Relaxed structures: C7H5NO5

Biaxial strain was applied to C7H5NO5 in the (001) plane. Positive strain is tensile. The atoms and the rest of the lattice relaxed, so that the only stress is the imposed one.

C7H5NO5 (P-1), relaxed in HSE06+D3 (VASP):
{"group": "P-1", "cell": {"a": 5.097, "b": 8.796, "c": 9.294, "alpha": 62.32, "beta": 74.52, "gamma": 81.95}, "sites": [["C", "2i", 0.0635, 0.2064, 0.6953], ["C", "2i", 0.0742, 0.7096, 0.0845], ["C", "2i", 0.0981, 0.1974, 0.8423], ["C", "2i", 0.1492, 0.6903, 0.3766], ["C", "2i", 0.2485, 0.1115, 0.6141], ["C", "2i", 0.2829, 0.6058, 0.1554], ["C", "2i", 0.3208, 0.5971, 0.2996], ["H", "2i", 0.0509, 0.741, 0.561], ["H", "2i", 0.2598, 0.1185, 0.8984], ["H", "2i", 0.4134, 0.5313, 0.0986], ["H", "2i", 0.4453, 0.0456, 0.368], ["H", "2i", 0.4812, 0.5163, 0.3562], ["N", "2i", 0.0351, 0.7198, 0.9325], ["O", "2i", 0.1558, 0.1923, 0.1239], ["O", "2i", 0.194, 0.6759, 0.5167], ["O", "2i", 0.1953, 0.6415, 0.8648], ["O", "2i", 0.2338, 0.1282, 0.4761], ["O", "2i", 0.4258, 0.0112, 0.6959]]}

C7H5NO5 (P-1), relaxed in r2SCAN+D3(BJ)-ATM (our DFT code):
{"group": "P-1", "cell": {"a": 5.086, "b": 8.702, "c": 9.249, "alpha": 62.09, "beta": 74.71, "gamma": 82.91}, "sites": [["C", "2i", 0.0646, 0.2055, 0.6972], ["C", "2i", 0.0733, 0.7094, 0.0818], ["C", "2i", 0.099, 0.1972, 0.8452], ["C", "2i", 0.1479, 0.6912, 0.3755], ["C", "2i", 0.2484, 0.1105, 0.616], ["C", "2i", 0.2819, 0.6061, 0.1534], ["C", "2i", 0.3193, 0.598, 0.2985], ["H", "2i", 0.0495, 0.7422, 0.5604], ["H", "2i", 0.2599, 0.1189, 0.9021], ["H", "2i", 0.4117, 0.5318, 0.0965], ["H", "2i", 0.449, 0.0461, 0.3661], ["H", "2i", 0.479, 0.5176, 0.356], ["N", "2i", 0.0349, 0.7192, 0.9283], ["O", "2i", 0.1544, 0.1922, 0.1297], ["O", "2i", 0.1929, 0.677, 0.5165], ["O", "2i", 0.1943, 0.6399, 0.8615], ["O", "2i", 0.2348, 0.1273, 0.4772], ["O", "2i", 0.4242, 0.0092, 0.6999]]}

C7H5NO5 (P-1), -1.5% biaxial strain in the (001) plane, relaxed in HSE06+D3 (VASP):
{"group": "P-1", "cell": {"a": 5.001, "b": 8.681, "c": 9.379, "alpha": 63.63, "beta": 75.43, "gamma": 81.97}, "sites": [["C", "2i", 0.0624, 0.2066, 0.6974], ["C", "2i", 0.0715, 0.7101, 0.0829], ["C", "2i", 0.1006, 0.1954, 0.8433], ["C", "2i", 0.1534, 0.6871, 0.3727], ["C", "2i", 0.2476, 0.1109, 0.6152], ["C", "2i", 0.2829, 0.6029, 0.1523], ["C", "2i", 0.3247, 0.5924, 0.2954], ["H", "2i", 0.0562, 0.7381, 0.5557], ["H", "2i", 0.2649, 0.1139, 0.8979], ["H", "2i", 0.4128, 0.5268, 0.0956], ["H", "2i", 0.4412, 0.0485, 0.37], ["H", "2i", 0.4872, 0.509, 0.351], ["N", "2i", 0.0288, 0.7221, 0.932], ["O", "2i", 0.1657, 0.1877, 0.1227], ["O", "2i", 0.1891, 0.6424, 0.864], ["O", "2i", 0.2009, 0.6716, 0.5116], ["O", "2i", 0.2297, 0.1293, 0.4786], ["O", "2i", 0.4287, 0.0085, 0.6945]]}

C7H5NO5 (P-1), -1.5% biaxial strain in the (001) plane, relaxed in rVV10 (our DFT code):
{"group": "P-1", "cell": {"a": 4.959, "b": 8.647, "c": 9.345, "alpha": 62.68, "beta": 75.1, "gamma": 83.09}, "sites": [["C", "2i", 0.0596, 0.206, 0.7005], ["C", "2i", 0.0725, 0.7095, 0.0781], ["C", "2i", 0.0993, 0.1953, 0.8478], ["C", "2i", 0.1579, 0.6867, 0.3706], ["C", "2i", 0.2442, 0.1103, 0.6178], ["C", "2i", 0.2854, 0.6018, 0.1485], ["C", "2i", 0.3287, 0.5914, 0.2929], ["H", "2i", 0.0622, 0.737, 0.5567], ["H", "2i", 0.2643, 0.1138, 0.9034], ["H", "2i", 0.4143, 0.5248, 0.0921], ["H", "2i", 0.443, 0.0496, 0.3674], ["H", "2i", 0.4912, 0.5074, 0.3498], ["N", "2i", 0.0273, 0.7218, 0.9254], ["O", "2i", 0.1708, 0.1869, 0.1305], ["O", "2i", 0.1892, 0.6419, 0.8549], ["O", "2i", 0.2081, 0.6699, 0.5118], ["O", "2i", 0.2262, 0.1293, 0.4789], ["O", "2i", 0.427, 0.0064, 0.6995]]}

C7H5NO5 (P-1), -1.5% biaxial strain in the (001) plane, relaxed in r2SCAN+D3(BJ) (our DFT code):
{"group": "P-1", "cell": {"a": 4.959, "b": 8.582, "c": 9.304, "alpha": 62.99, "beta": 75.24, "gamma": 83.06}, "sites": [["C", "2i", 0.0627, 0.2056, 0.7001], ["C", "2i", 0.071, 0.7092, 0.0795], ["C", "2i", 0.101, 0.1952, 0.8472], ["C", "2i", 0.1536, 0.6879, 0.3713], ["C", "2i", 0.2471, 0.1094, 0.6179], ["C", "2i", 0.2821, 0.6016, 0.1503], ["C", "2i", 0.3243, 0.592, 0.2944], ["H", "2i", 0.0563, 0.7398, 0.5547], ["H", "2i", 0.2649, 0.1141, 0.903], ["H", "2i", 0.4105, 0.5245, 0.0941], ["H", "2i", 0.4444, 0.0495, 0.3676], ["H", "2i", 0.486, 0.5086, 0.3512], ["N", "2i", 0.029, 0.7206, 0.927], ["O", "2i", 0.1646, 0.1885, 0.1296], ["O", "2i", 0.1896, 0.6403, 0.8591], ["O", "2i", 0.202, 0.6731, 0.511], ["O", "2i", 0.2302, 0.1282, 0.4798], ["O", "2i", 0.4271, 0.006, 0.6992]]}

C7H5NO5 (P-1), -1.5% biaxial strain in the (001) plane, relaxed in r2SCAN+D3(BJ)-ATM (our DFT code):
{"group": "P-1", "cell": {"a": 4.988, "b": 8.598, "c": 9.323, "alpha": 63.11, "beta": 75.37, "gamma": 82.91}, "sites": [["C", "2i", 0.0633, 0.2057, 0.6993], ["C", "2i", 0.0712, 0.7094, 0.0805], ["C", "2i", 0.1009, 0.1954, 0.8462], ["C", "2i", 0.1524, 0.6882, 0.372], ["C", "2i", 0.2474, 0.1097, 0.6173], ["C", "2i", 0.282, 0.6025, 0.1511], ["C", "2i", 0.3234, 0.5929, 0.2951], ["H", "2i", 0.0549, 0.74, 0.5552], ["H", "2i", 0.2643, 0.1146, 0.9019], ["H", "2i", 0.4109, 0.5261, 0.0946], ["H", "2i", 0.4447, 0.0488, 0.3681], ["H", "2i", 0.4849, 0.5099, 0.3517], ["N", "2i", 0.0296, 0.7207, 0.9282], ["O", "2i", 0.1628, 0.1883, 0.1286], ["O", "2i", 0.1896, 0.64, 0.861], ["O", "2i", 0.2003, 0.6733, 0.5117], ["O", "2i", 0.2307, 0.1281, 0.4796], ["O", "2i", 0.4272, 0.0066, 0.6985]]}

C7H5NO5 (P-1), -0.75% biaxial strain in the (001) plane, relaxed in HSE06+D3 (VASP):
{"group": "P-1", "cell": {"a": 5.039, "b": 8.747, "c": 9.333, "alpha": 63.03, "beta": 74.97, "gamma": 81.97}, "sites": [["C", "2i", 0.0628, 0.2066, 0.6965], ["C", "2i", 0.0726, 0.7099, 0.0833], ["C", "2i", 0.0994, 0.1963, 0.8431], ["C", "2i", 0.1515, 0.6884, 0.3744], ["C", "2i", 0.248, 0.1114, 0.6146], ["C", "2i", 0.2829, 0.6044, 0.1533], ["C", "2i", 0.323, 0.5945, 0.2971], ["H", "2i", 0.0539, 0.739, 0.5584], ["H", "2i", 0.2625, 0.116, 0.8984], ["H", "2i", 0.413, 0.5291, 0.0965], ["H", "2i", 0.443, 0.0469, 0.369], ["H", "2i", 0.4846, 0.5123, 0.3532], ["N", "2i", 0.0314, 0.7213, 0.9317], ["O", "2i", 0.1616, 0.1896, 0.1237], ["O", "2i", 0.1917, 0.6422, 0.8638], ["O", "2i", 0.1979, 0.6732, 0.5141], ["O", "2i", 0.2316, 0.1291, 0.4773], ["O", "2i", 0.4274, 0.01, 0.6952]]}

C7H5NO5 (P-1), -0.75% biaxial strain in the (001) plane, relaxed in rVV10 (our DFT code):
{"group": "P-1", "cell": {"a": 4.997, "b": 8.713, "c": 9.303, "alpha": 62.14, "beta": 74.78, "gamma": 83.09}, "sites": [["C", "2i", 0.0602, 0.2061, 0.6993], ["C", "2i", 0.0735, 0.7095, 0.0787], ["C", "2i", 0.0983, 0.1961, 0.8473], ["C", "2i", 0.156, 0.688, 0.3726], ["C", "2i", 0.2447, 0.1108, 0.6171], ["C", "2i", 0.2856, 0.6035, 0.1497], ["C", "2i", 0.3271, 0.5937, 0.2949], ["H", "2i", 0.06, 0.7377, 0.5597], ["H", "2i", 0.2623, 0.1159, 0.9036], ["H", "2i", 0.4152, 0.5277, 0.0931], ["H", "2i", 0.4448, 0.0481, 0.3665], ["H", "2i", 0.489, 0.5109, 0.3522], ["N", "2i", 0.0297, 0.7212, 0.9254], ["O", "2i", 0.1671, 0.1886, 0.1312], ["O", "2i", 0.1914, 0.642, 0.8551], ["O", "2i", 0.205, 0.6715, 0.5145], ["O", "2i", 0.2282, 0.1291, 0.4775], ["O", "2i", 0.4258, 0.0078, 0.7002]]}

C7H5NO5 (P-1), -0.75% biaxial strain in the (001) plane, relaxed in r2SCAN+D3(BJ) (our DFT code):
{"group": "P-1", "cell": {"a": 4.997, "b": 8.648, "c": 9.265, "alpha": 62.5, "beta": 74.93, "gamma": 83.06}, "sites": [["C", "2i", 0.0634, 0.2055, 0.6992], ["C", "2i", 0.0721, 0.7092, 0.08], ["C", "2i", 0.1001, 0.196, 0.8469], ["C", "2i", 0.1515, 0.6893, 0.3731], ["C", "2i", 0.2477, 0.1098, 0.6174], ["C", "2i", 0.2823, 0.6034, 0.1514], ["C", "2i", 0.3226, 0.5945, 0.2962], ["H", "2i", 0.0538, 0.7408, 0.5574], ["H", "2i", 0.2628, 0.116, 0.9034], ["H", "2i", 0.4113, 0.5275, 0.095], ["H", "2i", 0.4462, 0.0481, 0.3666], ["H", "2i", 0.4836, 0.5122, 0.3535], ["N", "2i", 0.0314, 0.72, 0.9269], ["O", "2i", 0.1607, 0.1901, 0.1305], ["O", "2i", 0.1918, 0.6403, 0.8592], ["O", "2i", 0.1987, 0.6747, 0.5135], ["O", "2i", 0.2322, 0.1279, 0.4786], ["O", "2i", 0.4259, 0.0072, 0.6999]]}

C7H5NO5 (P-1), -0.75% biaxial strain in the (001) plane, relaxed in r2SCAN+D3(BJ)-ATM (our DFT code):
{"group": "P-1", "cell": {"a": 5.026, "b": 8.664, "c": 9.283, "alpha": 62.61, "beta": 75.03, "gamma": 82.91}, "sites": [["C", "2i", 0.0639, 0.2056, 0.6983], ["C", "2i", 0.0722, 0.7095, 0.0811], ["C", "2i", 0.0999, 0.1962, 0.8459], ["C", "2i", 0.1504, 0.6896, 0.3738], ["C", "2i", 0.2479, 0.1101, 0.6168], ["C", "2i", 0.2821, 0.6043, 0.1522], ["C", "2i", 0.3217, 0.5953, 0.2968], ["H", "2i", 0.0524, 0.741, 0.5578], ["H", "2i", 0.2621, 0.1165, 0.9023], ["H", "2i", 0.4115, 0.5289, 0.0955], ["H", "2i", 0.4465, 0.0475, 0.3671], ["H", "2i", 0.4824, 0.5135, 0.354], ["N", "2i", 0.0321, 0.7201, 0.9281], ["O", "2i", 0.1587, 0.1899, 0.1294], ["O", "2i", 0.1918, 0.64, 0.8611], ["O", "2i", 0.1969, 0.675, 0.5141], ["O", "2i", 0.2327, 0.1278, 0.4784], ["O", "2i", 0.4259, 0.0079, 0.6993]]}

C7H5NO5 (P-1), +0.75% biaxial strain in the (001) plane, relaxed in HSE06+D3 (VASP):
{"group": "P-1", "cell": {"a": 5.115, "b": 8.879, "c": 9.271, "alpha": 62.07, "beta": 74.09, "gamma": 81.97}, "sites": [["C", "2i", 0.0638, 0.2063, 0.695], ["C", "2i", 0.0747, 0.7098, 0.0844], ["C", "2i", 0.0972, 0.1978, 0.8424], ["C", "2i", 0.1475, 0.6913, 0.3772], ["C", "2i", 0.2486, 0.1119, 0.6138], ["C", "2i", 0.2827, 0.6075, 0.1552], ["C", "2i", 0.3193, 0.5991, 0.2999], ["H", "2i", 0.049, 0.7416, 0.5624], ["H", "2i", 0.2579, 0.1198, 0.8987], ["H", "2i", 0.4133, 0.5339, 0.0982], ["H", "2i", 0.4471, 0.0443, 0.3675], ["H", "2i", 0.4788, 0.5192, 0.3566], ["N", "2i", 0.0366, 0.7195, 0.9321], ["O", "2i", 0.1538, 0.194, 0.1243], ["O", "2i", 0.1913, 0.677, 0.5178], ["O", "2i", 0.1967, 0.6416, 0.8644], ["O", "2i", 0.2353, 0.1281, 0.4754], ["O", "2i", 0.4244, 0.0123, 0.6964]]}

C7H5NO5 (P-1), +0.75% biaxial strain in the (001) plane, relaxed in rVV10 (our DFT code):
{"group": "P-1", "cell": {"a": 5.072, "b": 8.845, "c": 9.212, "alpha": 118.45, "beta": 99.15, "gamma": 96.92}, "sites": [["C", "2i", 0.0614, 0.0968, 0.3029], ["C", "2i", 0.0757, 0.2099, 0.9196], ["C", "2i", 0.0963, 0.9564, 0.154], ["C", "2i", 0.152, 0.9333, 0.6238], ["C", "2i", 0.2458, 0.2726, 0.3844], ["C", "2i", 0.2859, 0.2408, 0.8479], ["C", "2i", 0.3239, 0.1032, 0.7015], ["H", "2i", 0.055, 0.696, 0.4352], ["H", "2i", 0.2581, 0.9769, 0.0965], ["H", "2i", 0.4165, 0.3715, 0.905], ["H", "2i", 0.4484, 0.5897, 0.6348], ["H", "2i", 0.4841, 0.1256, 0.6435], ["N", "2i", 0.0347, 0.3537, 0.0739], ["O", "2i", 0.159, 0.6766, 0.8682], ["O", "2i", 0.1958, 0.5015, 0.1436], ["O", "2i", 0.1984, 0.8063, 0.4807], ["O", "2i", 0.232, 0.3963, 0.525], ["O", "2i", 0.4236, 0.2884, 0.2991]]}

C7H5NO5 (P-1), +0.75% biaxial strain in the (001) plane, relaxed in r2SCAN+D3(BJ) (our DFT code):
{"group": "P-1", "cell": {"a": 5.072, "b": 8.779, "c": 9.209, "alpha": 61.63, "beta": 74.23, "gamma": 83.06}, "sites": [["C", "2i", 0.0647, 0.2054, 0.6972], ["C", "2i", 0.0743, 0.7095, 0.0814], ["C", "2i", 0.098, 0.1974, 0.8458], ["C", "2i", 0.1472, 0.692, 0.3763], ["C", "2i", 0.2487, 0.1106, 0.6162], ["C", "2i", 0.2826, 0.6072, 0.1535], ["C", "2i", 0.3192, 0.5993, 0.2993], ["H", "2i", 0.0482, 0.7425, 0.562], ["H", "2i", 0.2584, 0.1197, 0.9034], ["H", "2i", 0.4128, 0.5334, 0.0965], ["H", "2i", 0.4498, 0.0452, 0.3653], ["H", "2i", 0.4784, 0.5195, 0.3574], ["N", "2i", 0.0367, 0.7189, 0.9275], ["O", "2i", 0.1524, 0.1934, 0.1312], ["O", "2i", 0.1915, 0.6778, 0.5179], ["O", "2i", 0.1966, 0.6403, 0.8603], ["O", "2i", 0.236, 0.1272, 0.4766], ["O", "2i", 0.4237, 0.0099, 0.7008]]}

C7H5NO5 (P-1), +0.75% biaxial strain in the (001) plane, relaxed in r2SCAN+D3(BJ)-ATM (our DFT code):
{"group": "P-1", "cell": {"a": 5.101, "b": 8.795, "c": 9.227, "alpha": 61.72, "beta": 74.27, "gamma": 82.91}, "sites": [["C", "2i", 0.0651, 0.2054, 0.6965], ["C", "2i", 0.0744, 0.7097, 0.0825], ["C", "2i", 0.0978, 0.1975, 0.8449], ["C", "2i", 0.1461, 0.6924, 0.3769], ["C", "2i", 0.2488, 0.1108, 0.6157], ["C", "2i", 0.2821, 0.6078, 0.1543], ["C", "2i", 0.318, 0.6, 0.2999], ["H", "2i", 0.0469, 0.743, 0.5623], ["H", "2i", 0.2577, 0.1201, 0.9023], ["H", "2i", 0.4124, 0.5344, 0.0972], ["H", "2i", 0.4504, 0.0448, 0.3657], ["H", "2i", 0.4768, 0.5206, 0.3579], ["N", "2i", 0.0373, 0.719, 0.9286], ["O", "2i", 0.1505, 0.1932, 0.1301], ["O", "2i", 0.1899, 0.6783, 0.5183], ["O", "2i", 0.1965, 0.6398, 0.8623], ["O", "2i", 0.2366, 0.1271, 0.4763], ["O", "2i", 0.4233, 0.0103, 0.7002]]}

C7H5NO5 (P-1), +1.5% biaxial strain in the (001) plane, relaxed in HSE06+D3 (VASP):
{"group": "P-1", "cell": {"a": 5.153, "b": 8.945, "c": 9.229, "alpha": 113.4, "beta": 106.03, "gamma": 98.02}, "sites": [["C", "2i", 0.0619, 0.1984, 0.158], ["C", "2i", 0.1375, 0.1121, 0.3866], ["C", "2i", 0.1608, 0.2902, 0.0849], ["C", "2i", 0.2413, 0.2061, 0.3057], ["C", "2i", 0.3817, 0.6015, 0.699], ["C", "2i", 0.4385, 0.3908, 0.1559], ["C", "2i", 0.4763, 0.6929, 0.6217], ["H", "2i", 0.1543, 0.8783, 0.8988], ["H", "2i", 0.1662, 0.5227, 0.642], ["H", "2i", 0.1842, 0.0428, 0.633], ["H", "2i", 0.3898, 0.7429, 0.4358], ["H", "2i", 0.4877, 0.5363, 0.9013], ["N", "2i", 0.0283, 0.7185, 0.0678], ["O", "2i", 0.0645, 0.3588, 0.8648], ["O", "2i", 0.12, 0.9864, 0.6968], ["O", "2i", 0.2739, 0.8039, 0.1247], ["O", "2i", 0.2881, 0.1274, 0.5253], ["O", "2i", 0.293, 0.6789, 0.4807]]}

C7H5NO5 (P-1), +1.5% biaxial strain in the (001) plane, relaxed in rVV10 (our DFT code):
{"group": "P-1", "cell": {"a": 5.11, "b": 8.911, "c": 9.178, "alpha": 118.7, "beta": 99.48, "gamma": 96.92}, "sites": [["C", "2i", 0.062, 0.0979, 0.3039], ["C", "2i", 0.0769, 0.2088, 0.9188], ["C", "2i", 0.0952, 0.9565, 0.1547], ["C", "2i", 0.1499, 0.9305, 0.6223], ["C", "2i", 0.2462, 0.2729, 0.3851], ["C", "2i", 0.286, 0.2379, 0.8469], ["C", "2i", 0.3221, 0.0994, 0.7002], ["H", "2i", 0.0522, 0.6931, 0.4331], ["H", "2i", 0.2557, 0.9756, 0.0968], ["H", "2i", 0.4169, 0.368, 0.9043], ["H", "2i", 0.4502, 0.5916, 0.6351], ["H", "2i", 0.4814, 0.1205, 0.6419], ["N", "2i", 0.0374, 0.3537, 0.0733], ["O", "2i", 0.1546, 0.6751, 0.8682], ["O", "2i", 0.1949, 0.8029, 0.4787], ["O", "2i", 0.1982, 0.5007, 0.1426], ["O", "2i", 0.2339, 0.3975, 0.5261], ["O", "2i", 0.4224, 0.2869, 0.299]]}

C7H5NO5 (P-1), +1.5% biaxial strain in the (001) plane, relaxed in r2SCAN+D3(BJ) (our DFT code):
{"group": "P-1", "cell": {"a": 5.11, "b": 8.844, "c": 9.189, "alpha": 114.43, "beta": 106.12, "gamma": 96.94}, "sites": [["C", "2i", 0.0579, 0.1979, 0.1547], ["C", "2i", 0.1353, 0.1108, 0.3843], ["C", "2i", 0.1576, 0.2903, 0.0822], ["C", "2i", 0.2384, 0.2051, 0.3035], ["C", "2i", 0.3822, 0.6017, 0.6995], ["C", "2i", 0.4369, 0.3911, 0.1545], ["C", "2i", 0.4773, 0.6935, 0.6224], ["H", "2i", 0.1592, 0.8787, 0.9033], ["H", "2i", 0.1657, 0.523, 0.6411], ["H", "2i", 0.1834, 0.0438, 0.6351], ["H", "2i", 0.3909, 0.7439, 0.4363], ["H", "2i", 0.4898, 0.536, 0.9027], ["N", "2i", 0.0326, 0.7183, 0.072], ["O", "2i", 0.0604, 0.3599, 0.8611], ["O", "2i", 0.1234, 0.9889, 0.7011], ["O", "2i", 0.2793, 0.8048, 0.1311], ["O", "2i", 0.2865, 0.1266, 0.5241], ["O", "2i", 0.2925, 0.6797, 0.4805]]}

C7H5NO5 (P-1), +1.5% biaxial strain in the (001) plane, relaxed in r2SCAN+D3(BJ)-ATM (our DFT code):
{"group": "P-1", "cell": {"a": 5.139, "b": 8.86, "c": 9.207, "alpha": 61.35, "beta": 73.86, "gamma": 82.91}, "sites": [["C", "2i", 0.0657, 0.2052, 0.6957], ["C", "2i", 0.0756, 0.7099, 0.0832], ["C", "2i", 0.0966, 0.198, 0.8443], ["C", "2i", 0.1438, 0.6939, 0.3782], ["C", "2i", 0.2492, 0.111, 0.6152], ["C", "2i", 0.282, 0.6095, 0.1553], ["C", "2i", 0.316, 0.6024, 0.3013], ["H", "2i", 0.0438, 0.7443, 0.564], ["H", "2i", 0.2552, 0.1218, 0.9022], ["H", "2i", 0.4127, 0.5371, 0.098], ["H", "2i", 0.4521, 0.0434, 0.3653], ["H", "2i", 0.4737, 0.5241, 0.3594], ["N", "2i", 0.0404, 0.7183, 0.9291], ["O", "2i", 0.1457, 0.1948, 0.1303], ["O", "2i", 0.1861, 0.6801, 0.5201], ["O", "2i", 0.1994, 0.6396, 0.8631], ["O", "2i", 0.2384, 0.1266, 0.4756], ["O", "2i", 0.4221, 0.0116, 0.7005]]}

C7H5NO5 (P-1), +1.5% biaxial strain in the (001) plane, other dimensions held, relaxed in HSE06+D3 (VASP):
{"group": "P-1", "cell": {"a": 5.153, "b": 8.946, "c": 9.339, "alpha": 62.09, "beta": 74.32, "gamma": 81.97}, "sites": [["C", "2i", 0.0653, 0.206, 0.6932], ["C", "2i", 0.0747, 0.7111, 0.0876], ["C", "2i", 0.0972, 0.1975, 0.8399], ["C", "2i", 0.1446, 0.6927, 0.379], ["C", "2i", 0.2495, 0.1122, 0.6129], ["C", "2i", 0.2817, 0.6101, 0.1583], ["C", "2i", 0.3166, 0.6017, 0.3024], ["H", "2i", 0.0458, 0.7425, 0.5627], ["H", "2i", 0.2568, 0.1204, 0.8964], ["H", "2i", 0.4128, 0.5378, 0.1012], ["H", "2i", 0.4486, 0.0427, 0.3678], ["H", "2i", 0.4753, 0.5227, 0.3591], ["N", "2i", 0.0381, 0.7204, 0.9358], ["O", "2i", 0.1497, 0.193, 0.1215], ["O", "2i", 0.1873, 0.6782, 0.519], ["O", "2i", 0.1972, 0.6424, 0.87], ["O", "2i", 0.2366, 0.1278, 0.4757], ["O", "2i", 0.4247, 0.0137, 0.6951]]}

C7H5NO5 (P-1), +1.5% biaxial strain in the (001) plane, other dimensions held, relaxed in rVV10 (our DFT code):
{"group": "P-1", "cell": {"a": 5.11, "b": 8.911, "c": 9.284, "alpha": 118.52, "beta": 99.02, "gamma": 96.92}, "sites": [["C", "2i", 0.0626, 0.0987, 0.3046], ["C", "2i", 0.0764, 0.206, 0.9167], ["C", "2i", 0.0956, 0.9587, 0.1562], ["C", "2i", 0.1492, 0.9303, 0.622], ["C", "2i", 0.2464, 0.2731, 0.3852], ["C", "2i", 0.2853, 0.2357, 0.845], ["C", "2i", 0.3213, 0.0986, 0.6992], ["H", "2i", 0.0515, 0.6948, 0.435], ["H", "2i", 0.256, 0.9782, 0.0987], ["H", "2i", 0.4164, 0.3652, 0.9022], ["H", "2i", 0.4503, 0.5908, 0.6344], ["H", "2i", 0.4806, 0.12, 0.6413], ["N", "2i", 0.0373, 0.3497, 0.0704], ["O", "2i", 0.1536, 0.6795, 0.8707], ["O", "2i", 0.1942, 0.8039, 0.4795], ["O", "2i", 0.1973, 0.4962, 0.1382], ["O", "2i", 0.2332, 0.3964, 0.5247], ["O", "2i", 0.4234, 0.2883, 0.3002]]}

C7H5NO5 (P-1), +1.5% biaxial strain in the (001) plane, other dimensions held, relaxed in r2SCAN+D3(BJ) (our DFT code):
{"group": "P-1", "cell": {"a": 5.11, "b": 8.844, "c": 9.271, "alpha": 61.69, "beta": 74.34, "gamma": 83.06}, "sites": [["C", "2i", 0.0658, 0.205, 0.6957], ["C", "2i", 0.0748, 0.7106, 0.0842], ["C", "2i", 0.0975, 0.1972, 0.8437], ["C", "2i", 0.1444, 0.6933, 0.3779], ["C", "2i", 0.2492, 0.1108, 0.6155], ["C", "2i", 0.2818, 0.6094, 0.1562], ["C", "2i", 0.3165, 0.6017, 0.3014], ["H", "2i", 0.0448, 0.7438, 0.5621], ["H", "2i", 0.2565, 0.1204, 0.9013], ["H", "2i", 0.4124, 0.5369, 0.0992], ["H", "2i", 0.4517, 0.0438, 0.3656], ["H", "2i", 0.4747, 0.5229, 0.3594], ["N", "2i", 0.0388, 0.7195, 0.9309], ["O", "2i", 0.1477, 0.1929, 0.1285], ["O", "2i", 0.1874, 0.6793, 0.5188], ["O", "2i", 0.1974, 0.6404, 0.8655], ["O", "2i", 0.2373, 0.1268, 0.4769], ["O", "2i", 0.4233, 0.0111, 0.6998]]}

C7H5NO5 (P-1), +1.5% biaxial strain in the (001) plane, other dimensions held, relaxed in r2SCAN+D3(BJ)-ATM (our DFT code):
{"group": "P-1", "cell": {"a": 5.139, "b": 8.861, "c": 9.29, "alpha": 61.82, "beta": 74.41, "gamma": 82.91}, "sites": [["C", "2i", 0.0663, 0.2051, 0.6948], ["C", "2i", 0.0749, 0.7107, 0.0854], ["C", "2i", 0.0973, 0.1974, 0.8426], ["C", "2i", 0.1432, 0.6937, 0.3786], ["C", "2i", 0.2494, 0.111, 0.6148], ["C", "2i", 0.2813, 0.6101, 0.1572], ["C", "2i", 0.3153, 0.6024, 0.3022], ["H", "2i", 0.0434, 0.7442, 0.5624], ["H", "2i", 0.2558, 0.1209, 0.9001], ["H", "2i", 0.412, 0.538, 0.1], ["H", "2i", 0.4522, 0.0432, 0.3661], ["H", "2i", 0.4732, 0.5241, 0.36], ["N", "2i", 0.0395, 0.7196, 0.9322], ["O", "2i", 0.1457, 0.1926, 0.1274], ["O", "2i", 0.1856, 0.6797, 0.5194], ["O", "2i", 0.1975, 0.6401, 0.8675], ["O", "2i", 0.2377, 0.1266, 0.4767], ["O", "2i", 0.4231, 0.0117, 0.699]]}
